Relaxed structures: LaCl3

In LaCl3, a fraction x of the Cl atoms was replaced by Br. Every composition used one cell of 8 atoms with 6 of these sites, and the atoms and the lattice relaxed.

LaCl3 (P63/m), relaxed in r2SCAN+D3(BJ)-ATM (our DFT code):
{"group": "P6_3/m", "cell": {"a": 7.483, "c": 4.374}, "sites": [["Cl", "6h", 0.0858, 0.3871, 0.75], ["La", "2c", "1/3", "2/3", 0.25]]}

LaBr2Cl (Pm), relaxed in r2SCAN+D3(BJ)-ATM (our DFT code):
{"group": "Pm", "cell": {"a": 7.68, "b": 4.462, "c": 7.86, "beta": 118.73}, "sites": [["Br", "1a", 0.302, 0, 0.918], ["Br", "1b", 0.3736, 0.5, 0.2906], ["Br", "1b", 0.7216, 0.5, 0.083], ["Br", "1b", 0.9085, 0.5, 0.622], ["Cl", "1a", 0.0916, 0, 0.41], ["Cl", "1a", 0.5938, 0, 0.6791], ["La", "1a", 0.6724, 0, 0.3331], ["La", "1b", 0.3365, 0.5, 0.6641]]}

LaBr2Cl (Pm), relaxed in PBE (SIESTA):
{"group": "Pm", "cell": {"a": 7.8, "b": 4.484, "c": 7.968, "beta": 118.76}, "sites": [["Br", "1a", 0.3011, 0, 0.9167], ["Br", "1b", 0.3764, 0.5, 0.2914], ["Br", "1b", 0.72, 0.5, 0.0847], ["Br", "1b", 0.9079, 0.5, 0.6202], ["Cl", "1a", 0.0932, 0, 0.4107], ["Cl", "1a", 0.5928, 0, 0.6801], ["La", "1a", 0.6726, 0, 0.3328], ["La", "1b", 0.3361, 0.5, 0.6634]]}

LaBr3 (P63/m), relaxed in PBE (SIESTA):
{"group": "P6_3/m", "cell": {"a": 8.116, "c": 4.528}, "sites": [["Br", "6h", 0.0879, 0.3868, 0.75], ["La", "2c", "1/3", "2/3", 0.25]]}
